Hf2AuNiCu2In2 (P-4m2)

This crystal was derived from Zr2PdNiCu2In2 (P-4m2) by replacing Pd by Au, then replacing Zr by Hf.

Structure relaxed by r2SCAN in a DFT program. Relaxed separately: the hybrid HSE06, PBEsol and the machine-learned potential SevenNet-l3i5.

Computing times, on virtual CPUs of a shared AMD EPYC server
Method | k-points | One run
r2SCAN | 9×9×6 | 2.4 min on 1 CPU
PBEsol | 9×9×6 | 89 s on 1 CPU
r2SCAN+rVV10 | 9×9×6 | 91 s on 1 CPU
HSE06 | 7×7×5 | 74 s on 6 CPUs
HSE12s+SOC | 7×7×5 | 5 min on 16 CPUs
SevenNet-l3i5 | n/a | under 1 s on 1 CPU
One run is the wall time to compute the 8-atom cell from scratch, at fixed geometry with those k-points, plus any analysis of its bands, orbitals and charges, which differs between methods.

The properties listed below are for a state with no moment on Ni. HSE06 tends to make a metal's bands too wide and its moments too large, so a GGA is often nearer to measurement. The density of states is a broadened average over interpolated bands, and can be 20% or more from the value at the Fermi level itself.

The crystal is tetragonal (P-4m2). Its primitive cell in POSCAR format:
Hf2AuNiCu2In2
1.0
4.4956 0 0
0 4.4956 0
0 0 6.5648
Ni Cu Hf Au In
1 2 2 1 2
Direct
0 0 0
0.5 0.5 0
0 0 0.5
0 0.5 0.2362
0.5 0 0.7638
0.5 0.5 0.5
0 0.5 0.764
0.5 0 0.236

Formation energy (eV/atom): r2SCAN gives −0.334, HSE06 gives −0.360, PBEsol gives −0.331, SevenNet-l3i5 gives −0.318
Volume per atom (Å³): r2SCAN gives 16.58, HSE06 gives 16.75, PBEsol gives 16.31, SevenNet-l3i5 gives 16.91
Bulk modulus (GPa): r2SCAN gives 145, HSE06 gives 138, PBEsol gives 148, SevenNet-l3i5 gives 118
Density of states at E_F (states/eV per atom): r2SCAN gives 0.21, HSE06 gives 0.18, PBEsol gives 0.23
Shear modulus (GPa): r2SCAN gives 51, PBEsol gives 50, SevenNet-l3i5 gives 26
Debye temperature from elasticity (K): r2SCAN gives 268, PBEsol gives 266, SevenNet-l3i5 gives 195
Highest phonon at Γ (cm⁻¹): HSE06 gives 187, PBEsol gives 191, SevenNet-l3i5 gives 182

It has no band gap in r2SCAN. It has none in HSE06 or HSE12s+SOC either.

At 0 K, PBEsol finds no imaginary vibration at the zone centre.